Relaxed structures: Al2B2N3P

Hydrostatic pressure was applied to Al2B2N3P. The atoms and the lattice relaxed at each pressure.

Al2B2N3P (Pmm2), unstable to distortion according to a learned potential, relaxed in rev-vdW-DF2 (VASP):
{"group": "Pmm2", "cell": {"a": 3.01, "b": 6.243, "c": 5.343}, "sites": [["Al", "1a", 0, 0, 0.0268], ["Al", "1d", 0.5, 0.5, 0.768], ["B", "1b", 0, 0.5, 0.352], ["B", "1c", 0.5, 0, 0.5347], ["N", "1a", 0, 0, 0.3917], ["N", "1b", 0, 0.5, 0.6111], ["N", "1c", 0.5, 0, 0.8143], ["P", "1d", 0.5, 0.5, 0.168]]}

Al2B2N3P (Pmm2), at 0.5 GPa, relaxed in rev-vdW-DF2 (VASP):
{"group": "Pmm2", "cell": {"a": 3.006, "b": 6.156, "c": 5.343}, "sites": [["Al", "1a", 0, 0, 0.0262], ["Al", "1d", 0.5, 0.5, 0.769], ["B", "1b", 0, 0.5, 0.3531], ["B", "1c", 0.5, 0, 0.5336], ["N", "1a", 0, 0, 0.391], ["N", "1b", 0, 0.5, 0.612], ["N", "1c", 0.5, 0, 0.813], ["P", "1d", 0.5, 0.5, 0.1688]]}

Al2B2N3P (Pmm2), at 1 GPa, relaxed in rev-vdW-DF2 (VASP):
{"group": "Pmm2", "cell": {"a": 3.003, "b": 6.078, "c": 5.343}, "sites": [["Al", "1a", 0, 0, 0.0257], ["Al", "1d", 0.5, 0.5, 0.7699], ["B", "1b", 0, 0.5, 0.3541], ["B", "1c", 0.5, 0, 0.5325], ["N", "1a", 0, 0, 0.3903], ["N", "1b", 0, 0.5, 0.6128], ["N", "1c", 0.5, 0, 0.8119], ["P", "1d", 0.5, 0.5, 0.1695]]}

Al2B2N3P (Pmm2), at 2 GPa, relaxed in rev-vdW-DF2 (VASP):
{"group": "Pmm2", "cell": {"a": 2.997, "b": 5.946, "c": 5.343}, "sites": [["Al", "1a", 0, 0, 0.025], ["Al", "1d", 0.5, 0.5, 0.7711], ["B", "1b", 0, 0.5, 0.3555], ["B", "1c", 0.5, 0, 0.5309], ["N", "1a", 0, 0, 0.3894], ["N", "1b", 0, 0.5, 0.6139], ["N", "1c", 0.5, 0, 0.8102], ["P", "1d", 0.5, 0.5, 0.1705]]}
